Relaxed structures: Zr4InC2S

One point defect at a time was put into Zr4InC2S: Zr vacancy (site 1 of 2); Zr-on-In antisite; C interstitial. The perfect cell has 32 atoms. Its lattice was held, and the atoms relaxed.

Zr4InC2S (P-6m2), relaxed in r2SCAN+SOC:
{"group": "P-6m2", "cell": {"a": 3.396, "c": 13.591}, "sites": [["C", "2i", "2/3", "1/3", 0.2737], ["In", "1a", 0, 0, 0], ["S", "1d", "1/3", "2/3", 0.5], ["Zr", "2g", 0, 0, 0.365], ["Zr", "2h", "1/3", "2/3", 0.184]]}

A neutral Zr vacancy (site 1 of 2) in Zr4InC2S (P-6m2), 32-atom cell, relaxed in r2SCAN:
{"group": "P3m1", "cell": {"a": 6.789, "c": 13.602}, "sites": [["C", "1c", "2/3", "1/3", 0.2771], ["C", "1c", "2/3", "1/3", 0.726], ["C", "3d", 0.1574, 0.3149, 0.2689], ["C", "3d", 0.1666, 0.3332, 0.7253], ["In", "1b", "1/3", "2/3", 0.0019], ["In", "3d", 0.3409, 0.1705, 0.9996], ["S", "1a", 0, 0, 0.4995], ["S", "3d", 0.0007, 0.5004, 0.5029], ["Zr", "1a", 0, 0, 0.1784], ["Zr", "1a", 0, 0, 0.8161], ["Zr", "1b", "1/3", "2/3", 0.6306], ["Zr", "3d", 0.001, 0.5005, 0.8156], ["Zr", "3d", 0.0085, 0.5043, 0.1901], ["Zr", "3d", 0.3286, 0.1643, 0.3663], ["Zr", "3d", 0.3368, 0.1684, 0.6327]]}

A neutral Zr vacancy (site 1 of 2) in Zr4InC2S (P-6m2), 32-atom cell, relaxed in PBEsol:
{"group": "P3m1", "cell": {"a": 6.715, "c": 13.5}, "sites": [["C", "1c", "2/3", "1/3", 0.2766], ["C", "1c", "2/3", "1/3", 0.7264], ["C", "3d", 0.1582, 0.3165, 0.2691], ["C", "3d", 0.1666, 0.3332, 0.7257], ["In", "1b", "1/3", "2/3", 0.0021], ["In", "3d", 0.34, 0.17, 0.9997], ["S", "1a", 0, 0, 0.4995], ["S", "3d", 0.002, 0.501, 0.5021], ["Zr", "1a", 0, 0, 0.1791], ["Zr", "1a", 0, 0, 0.8161], ["Zr", "1b", "1/3", "2/3", 0.6304], ["Zr", "3d", 0.001, 0.5005, 0.8156], ["Zr", "3d", 0.0078, 0.5039, 0.1899], ["Zr", "3d", 0.3296, 0.1648, 0.3672], ["Zr", "3d", 0.3364, 0.1682, 0.6319]]}

A neutral Zr-on-In antisite in Zr4InC2S (P-6m2), 32-atom cell, relaxed in r2SCAN:
{"group": "P-6m2", "cell": {"a": 6.789, "c": 13.602}, "sites": [["C", "2h", "1/3", "2/3", 0.2752], ["C", "6n", 0.3334, 0.1667, 0.2759], ["In", "3j", 0.0066, 0.5033, 0], ["S", "1f", "2/3", "1/3", 0.5], ["S", "3k", 0.167, 0.3341, 0.5], ["Zr", "1a", 0, 0, 0], ["Zr", "2g", 0, 0, 0.3672], ["Zr", "2i", "2/3", "1/3", 0.1821], ["Zr", "6n", 0.1663, 0.3325, 0.1852], ["Zr", "6n", 0.5006, 0.0012, 0.3664]]}

A neutral Zr-on-In antisite in Zr4InC2S (P-6m2), 32-atom cell, relaxed in PBEsol:
{"group": "P-6m2", "cell": {"a": 6.715, "c": 13.5}, "sites": [["C", "2i", "2/3", "1/3", 0.2741], ["C", "6n", 0.1667, 0.3334, 0.2747], ["In", "3j", 0.3383, 0.1691, 0], ["S", "1b", 0, 0, 0.5], ["S", "3k", 0.5003, 0.0006, 0.5], ["Zr", "1c", "1/3", "2/3", 0], ["Zr", "2g", 0, 0, 0.1822], ["Zr", "2h", "1/3", "2/3", 0.3681], ["Zr", "6n", 0.0004, 0.5002, 0.1846], ["Zr", "6n", 0.3323, 0.1661, 0.3674]]}

A neutral C interstitial in Zr4InC2S (P-6m2), 32-atom cell, relaxed in r2SCAN:
{"group": "P3m1", "cell": {"a": 6.789, "c": 13.602}, "sites": [["C", "1b", "1/3", "2/3", 0.0941], ["C", "1b", "1/3", "2/3", 0.2884], ["C", "1b", "1/3", "2/3", 0.7253], ["C", "3d", 0.3346, 0.1673, 0.7258], ["C", "3d", 0.3376, 0.1688, 0.2749], ["In", "1a", 0, 0, 0.9987], ["In", "3d", 0.5006, 0.0012, 0.9964], ["S", "1c", "2/3", "1/3", 0.5011], ["S", "3d", 0.1656, 0.3311, 0.5007], ["Zr", "1a", 0, 0, 0.3635], ["Zr", "1a", 0, 0, 0.6335], ["Zr", "1c", "2/3", "1/3", 0.1838], ["Zr", "1c", "2/3", "1/3", 0.8171], ["Zr", "3d", 0.166, 0.3319, 0.8141], ["Zr", "3d", 0.1711, 0.3422, 0.1819], ["Zr", "3d", 0.5002, 0.0004, 0.6344], ["Zr", "3d", 0.5003, 0.0006, 0.3672]]}

A neutral C interstitial in Zr4InC2S (P-6m2), 32-atom cell, relaxed in PBEsol:
{"group": "P3m1", "cell": {"a": 6.715, "c": 13.5}, "sites": [["C", "1a", 0, 0, 0.0923], ["C", "1a", 0, 0, 0.2863], ["C", "1a", 0, 0, 0.726], ["C", "3d", 0.0012, 0.5006, 0.7263], ["C", "3d", 0.0041, 0.502, 0.2742], ["In", "1c", "2/3", "1/3", 0.9993], ["In", "3d", 0.1679, 0.3358, 0.996], ["S", "1b", "1/3", "2/3", 0.501], ["S", "3d", 0.3354, 0.1677, 0.5006], ["Zr", "1b", "1/3", "2/3", 0.1842], ["Zr", "1b", "1/3", "2/3", 0.8174], ["Zr", "1c", "2/3", "1/3", 0.3653], ["Zr", "1c", "2/3", "1/3", 0.6327], ["Zr", "3d", 0.1669, 0.3337, 0.6334], ["Zr", "3d", 0.1671, 0.3341, 0.3684], ["Zr", "3d", 0.3261, 0.1631, 0.1827], ["Zr", "3d", 0.3347, 0.1674, 0.8143]]}

A neutral C interstitial in Zr4InC2S (P-6m2), 32-atom cell, relaxed in r2SCAN+SOC:
{"group": "P3m1", "cell": {"a": 6.791, "c": 13.591}, "sites": [["C", "1a", 0, 0, 0.0943], ["C", "1a", 0, 0, 0.2882], ["C", "1a", 0, 0, 0.7254], ["C", "3d", 0.0013, 0.5006, 0.7259], ["C", "3d", 0.0044, 0.5022, 0.2749], ["In", "1c", "2/3", "1/3", 0.9987], ["In", "3d", 0.1673, 0.3346, 0.9966], ["S", "1b", "1/3", "2/3", 0.501], ["S", "3d", 0.3356, 0.1678, 0.5007], ["Zr", "1b", "1/3", "2/3", 0.1836], ["Zr", "1b", "1/3", "2/3", 0.8171], ["Zr", "1c", "2/3", "1/3", 0.3634], ["Zr", "1c", "2/3", "1/3", 0.6336], ["Zr", "3d", 0.1668, 0.3337, 0.6344], ["Zr", "3d", 0.167, 0.334, 0.3671], ["Zr", "3d", 0.3245, 0.1623, 0.1818], ["Zr", "3d", 0.3347, 0.1673, 0.8143]]}
